Relaxed structures: Ti2HfCN2

In Ti2HfCN2, one Ti atom in 8 was replaced by Zr, Mo or Bi. All runs used one cell of 24 atoms, in which the atoms and the lattice relaxed.

Zr substituting for Ti in Ti2HfCN2 (P-3m1), 1 in 8, relaxed in r2SCAN (VASP):
{"group": "P3m1", "cell": {"a": 6.272, "c": 7.586}, "sites": [["C", "1c", "2/3", "1/3", 0.5001], ["C", "3d", 0.1709, 0.3418, 0.4946], ["Hf", "1c", "2/3", "1/3", 0.0007], ["Hf", "3d", 0.1675, 0.335, 0.0039], ["N", "1a", 0, 0, 0.1662], ["N", "1b", "1/3", "2/3", 0.8354], ["N", "3d", 0.3378, 0.1689, 0.8383], ["N", "3d", 0.5001, 0.0003, 0.1665], ["Ti", "1b", "1/3", "2/3", 0.343], ["Ti", "3d", 0.0009, 0.5005, 0.6523], ["Ti", "3d", 0.3364, 0.1682, 0.3429], ["Zr", "1a", 0, 0, 0.6592]]}

Zr substituting for Ti in Ti2HfCN2 (P-3m1), 1 in 8, relaxed in PBEsol (VASP):
{"group": "P3m1", "cell": {"a": 6.221, "c": 7.528}, "sites": [["C", "1c", "2/3", "1/3", 0.5], ["C", "3d", 0.1711, 0.3421, 0.4946], ["Hf", "1c", "2/3", "1/3", 0.0019], ["Hf", "3d", 0.1674, 0.3349, 0.0034], ["N", "1a", 0, 0, 0.1698], ["N", "1b", "1/3", "2/3", 0.8316], ["N", "3d", 0.339, 0.1695, 0.8351], ["N", "3d", 0.5001, 0.0002, 0.17], ["Ti", "1b", "1/3", "2/3", 0.3404], ["Ti", "3d", 0.0011, 0.5006, 0.6545], ["Ti", "3d", 0.336, 0.168, 0.3411], ["Zr", "1a", 0, 0, 0.6601]]}

Mo substituting for Ti in Ti2HfCN2 (P-3m1), 1 in 8, relaxed in r2SCAN (VASP):
{"group": "P3m1", "cell": {"a": 6.246, "c": 7.497}, "sites": [["C", "1c", "2/3", "1/3", 0.4997], ["C", "3d", 0.1692, 0.3385, 0.4987], ["Hf", "1c", "2/3", "1/3", 0.0057], ["Hf", "3d", 0.1661, 0.3321, 0.9972], ["Mo", "1a", 0, 0, 0.6466], ["N", "1a", 0, 0, 0.1664], ["N", "1b", "1/3", "2/3", 0.8324], ["N", "3d", 0.0014, 0.5007, 0.1659], ["N", "3d", 0.3408, 0.1704, 0.8346], ["Ti", "1b", "1/3", "2/3", 0.3487], ["Ti", "3d", 0.3303, 0.1651, 0.3474], ["Ti", "3d", 0.5012, 0.0023, 0.6564]]}

Mo substituting for Ti in Ti2HfCN2 (P-3m1), 1 in 8, relaxed in PBEsol (VASP):
{"group": "P3m1", "cell": {"a": 6.192, "c": 7.444}, "sites": [["C", "1c", "2/3", "1/3", 0.4998], ["C", "3d", 0.1684, 0.3369, 0.499], ["Hf", "1c", "2/3", "1/3", 0.0044], ["Hf", "3d", 0.1661, 0.3322, 0.9978], ["Mo", "1a", 0, 0, 0.6499], ["N", "1a", 0, 0, 0.1701], ["N", "1b", "1/3", "2/3", 0.8289], ["N", "3d", 0.0012, 0.5006, 0.1694], ["N", "3d", 0.3405, 0.1702, 0.8309], ["Ti", "1b", "1/3", "2/3", 0.3473], ["Ti", "3d", 0.3309, 0.1655, 0.3448], ["Ti", "3d", 0.5011, 0.0022, 0.6579]]}

Bi substituting for Ti in Ti2HfCN2 (P-3m1), 1 in 8, relaxed in r2SCAN (VASP):
{"group": "P3m1", "cell": {"a": 6.34, "c": 7.692}, "sites": [["Bi", "1a", 0, 0, 0.6486], ["C", "1c", "2/3", "1/3", 0.5016], ["C", "3d", 0.1763, 0.3526, 0.4909], ["Hf", "1c", "2/3", "1/3", 0.0107], ["Hf", "3d", 0.1673, 0.3347, 0.0051], ["N", "1a", 0, 0, 0.1647], ["N", "1b", "1/3", "2/3", 0.8353], ["N", "3d", 0.0031, 0.5015, 0.1681], ["N", "3d", 0.3491, 0.1745, 0.8518], ["Ti", "1b", "1/3", "2/3", 0.331], ["Ti", "3d", 0.003, 0.5015, 0.6482], ["Ti", "3d", 0.3435, 0.1717, 0.3386]]}

Bi substituting for Ti in Ti2HfCN2 (P-3m1), 1 in 8, relaxed in PBEsol (VASP):
{"group": "P3m1", "cell": {"a": 6.291, "c": 7.618}, "sites": [["Bi", "1a", 0, 0, 0.6499], ["C", "1c", "2/3", "1/3", 0.5011], ["C", "3d", 0.1764, 0.3527, 0.4911], ["Hf", "1c", "2/3", "1/3", 0.0124], ["Hf", "3d", 0.1676, 0.3352, 0.005], ["N", "1a", 0, 0, 0.1685], ["N", "1b", "1/3", "2/3", 0.8317], ["N", "3d", 0.0027, 0.5013, 0.1708], ["N", "3d", 0.3505, 0.1753, 0.8473], ["Ti", "1b", "1/3", "2/3", 0.329], ["Ti", "3d", 0.003, 0.5015, 0.6513], ["Ti", "3d", 0.3423, 0.1711, 0.337]]}
